Hexagonal NaLaNiCuAs2 from first principles

NaLaNiCuAs2 was modelled from Sr2NiCuAs2 (P-6m2) by replacing Sr by Na, then making a 2 + 2 superlattice of Na and La (0001) planes.

Method
Our DFT code relaxed the cell in r2SCAN, with our DFT code's soft PAW datasets, plane waves to 500 eV, Gaussian smearing of 0.1 eV. A copy was also relaxed with the hybrid HSE06 (our DFT code) and PBEsol (our DFT code).

Computing times, on virtual CPUs of a shared AMD EPYC server
Method | k-points | One run
r2SCAN (our DFT code) | 9×9×2 | 1.9 min on 1 CPU
r2SCAN (VASP) | 9×9×2 | not given
PBEsol (our DFT code) | 9×9×2 | 53 s on 1 CPU
r2SCAN+rVV10 (our DFT code) | 9×9×2 | 83 s on 1 CPU
OFR2 (VASP) | 9×9×2 | not given
HSE06 (our DFT code) | 9×9×2 | 2 min on 8 CPUs
PBEsol+DMFT (w2dynamics) | 10×10×2 | not given
One run is the wall time to compute the 12-atom cell from scratch, at fixed geometry with those k-points, plus any analysis of its bands, orbitals and charges, which differs between methods. DMFT's k-points and times are for primitive cells, which can have fewer atoms, and one run covers its bands and all the iterations of its loop.

The properties listed below are for a state with no moment on Ni. HSE06 tends to make a metal's bands too wide and its moments too large, so a GGA is often nearer to measurement. The density of states is a broadened average over interpolated bands, and can be 20% or more from the value at the Fermi level itself.

Structure
{"space_group": "P-6m2 (No. 187)", "abc_angstrom": [4.096, 4.096, 16.776], "angles": [90, 90, 120], "sites": [["Ni", "2h", 0.3333, 0.6667, 0.2554], ["Cu", "1e", 0.6667, 0.3333, 0], ["Cu", "1f", 0.6667, 0.3333, 0.5], ["As", "1c", 0.3333, 0.6667, 0], ["As", "1d", 0.3333, 0.6667, 0.5], ["As", "2i", 0.6667, 0.3333, 0.2487], ["La", "2g", 0, 0, 0.1348], ["Na", "2g", 0, 0, 0.3798]]}

Stability
At 0 K, PBEsol finds no imaginary vibration at the zone centre, though the machine-learned potential SevenNet-l3i5 finds it unstable, with imaginary vibration at the zone centre (down to 39i cm⁻¹).

Properties
Property | r2SCAN | HSE06 | PBEsol
Formation energy (eV/atom) | −0.747 | −0.748 | −0.636
Volume per atom (Å³) | 20.31 | 20.42 | 19.81
Bulk modulus (GPa) | 56 | 53 | 56
Density of states within 0.4 eV of E_F (states/eV per atom) | 0.50 | 0.29 | 0.53

It has no band gap in r2SCAN, and the states at the Fermi level are mainly Ni d and As p. It has none in HSE06 either. Dynamical mean-field theory (PBEsol+DMFT in w2dynamics; U = 8.5 eV and J = 0.93 eV on Ni d; a static U of 2 eV on As p; no 4f states) describes the paramagnet at 600 K. Such results depend on U and J, and some true Mott insulators stay metals. The paramagnet is a Fermi liquid. It has a mass enhancement of 1.3 and no large unscreened d moment.